Relaxed structures: BaSr2InO

In BaSr2InO, every In atom was replaced by Al or Ga. Each began in the structure of BaSr2InO, and the atoms and the lattice relaxed within its symmetry.

BaSr2InO (P4/mmm), relaxed in optB86b-vdW (VASP):
{"group": "P4/mmm", "cell": {"a": 5.17, "c": 5.459}, "sites": [["Ba", "1a", 0, 0, 0], ["In", "1c", 0.5, 0.5, 0], ["O", "1b", 0, 0, 0.5], ["Sr", "2e", 0, 0.5, 0.5]]}

BaSr2InO (P4/mmm), relaxed in SOGGA (VASP):
{"group": "P4/mmm", "cell": {"a": 5.137, "c": 5.413}, "sites": [["Ba", "1a", 0, 0, 0], ["In", "1c", 0.5, 0.5, 0], ["O", "1b", 0, 0, 0.5], ["Sr", "2e", 0, 0.5, 0.5]]}

BaSr2InO (P4/mmm), relaxed in revTPSS (VASP):
{"group": "P4/mmm", "cell": {"a": 5.192, "c": 5.488}, "sites": [["Ba", "1a", 0, 0, 0], ["In", "1c", 0.5, 0.5, 0], ["O", "1b", 0, 0, 0.5], ["Sr", "2e", 0, 0.5, 0.5]]}

BaSr2InO (P4/mmm), relaxed in HSE06 (our DFT code):
{"group": "P4/mmm", "cell": {"a": 5.211, "c": 5.529}, "sites": [["Ba", "1a", 0, 0, 0], ["In", "1c", 0.5, 0.5, 0], ["O", "1b", 0, 0, 0.5], ["Sr", "2e", 0, 0.5, 0.5]]}

BaSr2AlO (P4/mmm), relaxed in optB86b-vdW (VASP):
{"group": "P4/mmm", "cell": {"a": 5.134, "c": 5.431}, "sites": [["Al", "1c", 0.5, 0.5, 0], ["Ba", "1a", 0, 0, 0], ["O", "1b", 0, 0, 0.5], ["Sr", "2e", 0, 0.5, 0.5]]}

BaSr2AlO (P4/mmm), relaxed in SOGGA (VASP):
{"group": "P4/mmm", "cell": {"a": 5.099, "c": 5.384}, "sites": [["Al", "1c", 0.5, 0.5, 0], ["Ba", "1a", 0, 0, 0], ["O", "1b", 0, 0, 0.5], ["Sr", "2e", 0, 0.5, 0.5]]}

BaSr2AlO (P4/mmm), relaxed in revTPSS (VASP):
{"group": "P4/mmm", "cell": {"a": 5.158, "c": 5.462}, "sites": [["Al", "1c", 0.5, 0.5, 0], ["Ba", "1a", 0, 0, 0], ["O", "1b", 0, 0, 0.5], ["Sr", "2e", 0, 0.5, 0.5]]}

BaSr2GaO (P4/mmm), unstable to distortion according to a learned potential, relaxed in PBEsol (our DFT code):
{"group": "P4/mmm", "cell": {"a": 5.057, "c": 5.376}, "sites": [["Ba", "1a", 0, 0, 0], ["Ga", "1c", 0.5, 0.5, 0], ["O", "1b", 0, 0, 0.5], ["Sr", "2e", 0, 0.5, 0.5]]}

BaSr2GaO (P4/mmm), unstable to distortion according to a learned potential, relaxed in optB86b-vdW (VASP):
{"group": "P4/mmm", "cell": {"a": 5.093, "c": 5.401}, "sites": [["Ba", "1a", 0, 0, 0], ["Ga", "1c", 0.5, 0.5, 0], ["O", "1b", 0, 0, 0.5], ["Sr", "2e", 0, 0.5, 0.5]]}

BaSr2GaO (P4/mmm), unstable to distortion according to a learned potential, relaxed in SOGGA (VASP):
{"group": "P4/mmm", "cell": {"a": 5.059, "c": 5.354}, "sites": [["Ba", "1a", 0, 0, 0], ["Ga", "1c", 0.5, 0.5, 0], ["O", "1b", 0, 0, 0.5], ["Sr", "2e", 0, 0.5, 0.5]]}

BaSr2GaO (P4/mmm), unstable to distortion according to a learned potential, relaxed in revTPSS (VASP):
{"group": "P4/mmm", "cell": {"a": 5.115, "c": 5.426}, "sites": [["Ba", "1a", 0, 0, 0], ["Ga", "1c", 0.5, 0.5, 0], ["O", "1b", 0, 0, 0.5], ["Sr", "2e", 0, 0.5, 0.5]]}

BaSr2GaO (P4/mmm), unstable to distortion according to a learned potential, relaxed in HSE06 (our DFT code):
{"group": "P4/mmm", "cell": {"a": 5.13, "c": 5.463}, "sites": [["Ba", "1a", 0, 0, 0], ["Ga", "1c", 0.5, 0.5, 0], ["O", "1b", 0, 0, 0.5], ["Sr", "2e", 0, 0.5, 0.5]]}

BaSr2AlO (P4/mmm), held on the lattice of BaSr2InO, relaxed in r2SCAN (our DFT code):
{"group": "P4/mmm", "cell": {"a": 5.202, "c": 5.518}, "sites": [["Al", "1c", 0.5, 0.5, 0], ["Ba", "1a", 0, 0, 0], ["O", "1b", 0, 0, 0.5], ["Sr", "2e", 0, 0.5, 0.5]]}

BaSr2AlO (P4/mmm), held on the lattice of BaSr2InO, relaxed in PBEsol (our DFT code):
{"group": "P4/mmm", "cell": {"a": 5.137, "c": 5.435}, "sites": [["Al", "1c", 0.5, 0.5, 0], ["Ba", "1a", 0, 0, 0], ["O", "1b", 0, 0, 0.5], ["Sr", "2e", 0, 0.5, 0.5]]}

BaSr2AlO (P4/mmm), held on the lattice of BaSr2InO, relaxed in optB86b-vdW (VASP):
{"group": "P4/mmm", "cell": {"a": 5.17, "c": 5.459}, "sites": [["Al", "1c", 0.5, 0.5, 0], ["Ba", "1a", 0, 0, 0], ["O", "1b", 0, 0, 0.5], ["Sr", "2e", 0, 0.5, 0.5]]}

BaSr2AlO (P4/mmm), held on the lattice of BaSr2InO, relaxed in SOGGA (VASP):
{"group": "P4/mmm", "cell": {"a": 5.137, "c": 5.413}, "sites": [["Al", "1c", 0.5, 0.5, 0], ["Ba", "1a", 0, 0, 0], ["O", "1b", 0, 0, 0.5], ["Sr", "2e", 0, 0.5, 0.5]]}

BaSr2AlO (P4/mmm), held on the lattice of BaSr2InO, relaxed in revTPSS (VASP):
{"group": "P4/mmm", "cell": {"a": 5.192, "c": 5.488}, "sites": [["Al", "1c", 0.5, 0.5, 0], ["Ba", "1a", 0, 0, 0], ["O", "1b", 0, 0, 0.5], ["Sr", "2e", 0, 0.5, 0.5]]}

BaSr2AlO (P4/mmm), held on the lattice of BaSr2InO, relaxed in HSE06 (our DFT code):
{"group": "P4/mmm", "cell": {"a": 5.211, "c": 5.529}, "sites": [["Al", "1c", 0.5, 0.5, 0], ["Ba", "1a", 0, 0, 0], ["O", "1b", 0, 0, 0.5], ["Sr", "2e", 0, 0.5, 0.5]]}
